Relaxed structures: Na3GaI4

One point defect at a time was put into Na3GaI4: Na vacancy (site 1 of 2); Ga-on-Na antisite (site 1 of 2); Na-on-Ga antisite. The perfect cell has 32 atoms. Its lattice was held, and the atoms relaxed.

A neutral Na vacancy (site 1 of 2) in Na3GaI4 (I4/mmm), 32-atom cell, spin-polarized, relaxed in r2SCAN:
{"group": "I4/mmm", "cell": {"a": 9.194, "c": 26.039}, "sites": [["Ga", "4c", 0, 0.5, 0], ["Ga", "4e", 0, 0, 0.2463], ["I", "4e", 0, 0, 0.1302], ["I", "4e", 0, 0, 0.3751], ["I", "8f", 0.25, 0.25, 0.25], ["I", "8g", 0, 0.5, 0.126], ["I", "8h", 0.2481, 0.2481, 0.5], ["Na", "2b", 0, 0, 0.5], ["Na", "4d", 0, 0.5, 0.25], ["Na", "16m", 0.2498, 0.2498, 0.1224]]}

A neutral Na vacancy (site 1 of 2) in Na3GaI4 (I4/mmm), 32-atom cell, spin-polarized, relaxed in PBEsol:
{"group": "I4/mmm", "cell": {"a": 9.069, "c": 25.704}, "sites": [["Ga", "4c", 0, 0.5, 0], ["Ga", "4e", 0, 0, 0.2479], ["I", "4e", 0, 0, 0.1303], ["I", "4e", 0, 0, 0.3738], ["I", "8f", 0.25, 0.25, 0.25], ["I", "8g", 0, 0.5, 0.1248], ["I", "8h", 0.2488, 0.2488, 0.5], ["Na", "2b", 0, 0, 0.5], ["Na", "4d", 0, 0.5, 0.25], ["Na", "16m", 0.2489, 0.2489, 0.1227]]}

A neutral Ga-on-Na antisite (site 1 of 2) in Na3GaI4 (I4/mmm), 32-atom cell, relaxed in r2SCAN:
{"group": "I4/mmm", "cell": {"a": 9.194, "c": 26.039}, "sites": [["Ga", "2a", 0, 0, 0], ["Ga", "4c", 0, 0.5, 0], ["Ga", "4e", 0, 0, 0.2496], ["I", "4e", 0, 0, 0.1251], ["I", "4e", 0, 0, 0.3771], ["I", "8f", 0.25, 0.25, 0.25], ["I", "8g", 0, 0.5, 0.1269], ["I", "8h", 0.2473, 0.2473, 0.5], ["Na", "2b", 0, 0, 0.5], ["Na", "4d", 0, 0.5, 0.25], ["Na", "16m", 0.2493, 0.2493, 0.3748]]}

A neutral Ga-on-Na antisite (site 1 of 2) in Na3GaI4 (I4/mmm), 32-atom cell, relaxed in PBEsol:
{"group": "I4/mmm", "cell": {"a": 9.069, "c": 25.704}, "sites": [["Ga", "2a", 0, 0, 0], ["Ga", "4c", 0, 0.5, 0], ["Ga", "4e", 0, 0, 0.2494], ["I", "4e", 0, 0, 0.125], ["I", "4e", 0, 0, 0.3759], ["I", "8f", 0.25, 0.25, 0.25], ["I", "8g", 0, 0.5, 0.1258], ["I", "8h", 0.2488, 0.2488, 0.5], ["Na", "2b", 0, 0, 0.5], ["Na", "4d", 0, 0.5, 0.25], ["Na", "16m", 0.2495, 0.2495, 0.375]]}

A neutral Na-on-Ga antisite in Na3GaI4 (I4/mmm), 32-atom cell, relaxed in r2SCAN:
{"group": "I4/mmm", "cell": {"a": 9.194, "c": 26.039}, "sites": [["Ga", "2a", 0, 0, 0], ["Ga", "4d", 0, 0.5, 0.25], ["I", "4e", 0, 0, 0.127], ["I", "4e", 0, 0, 0.3746], ["I", "8f", 0.25, 0.25, 0.25], ["I", "8g", 0, 0.5, 0.1231], ["I", "8h", 0.247, 0.247, 0.5], ["Na", "2b", 0, 0, 0.5], ["Na", "4c", 0, 0.5, 0], ["Na", "4e", 0, 0, 0.2509], ["Na", "16m", 0.2499, 0.2499, 0.3751]]}

A neutral Na-on-Ga antisite in Na3GaI4 (I4/mmm), 32-atom cell, relaxed in PBEsol:
{"group": "I4/mmm", "cell": {"a": 9.069, "c": 25.704}, "sites": [["Ga", "2a", 0, 0, 0], ["Ga", "4d", 0, 0.5, 0.25], ["I", "4e", 0, 0, 0.126], ["I", "4e", 0, 0, 0.3748], ["I", "8f", 0.25, 0.25, 0.25], ["I", "8g", 0, 0.5, 0.1242], ["I", "8h", 0.2485, 0.2485, 0.5], ["Na", "2b", 0, 0, 0.5], ["Na", "4c", 0, 0.5, 0], ["Na", "4e", 0, 0, 0.2506], ["Na", "16m", 0.25, 0.25, 0.125]]}
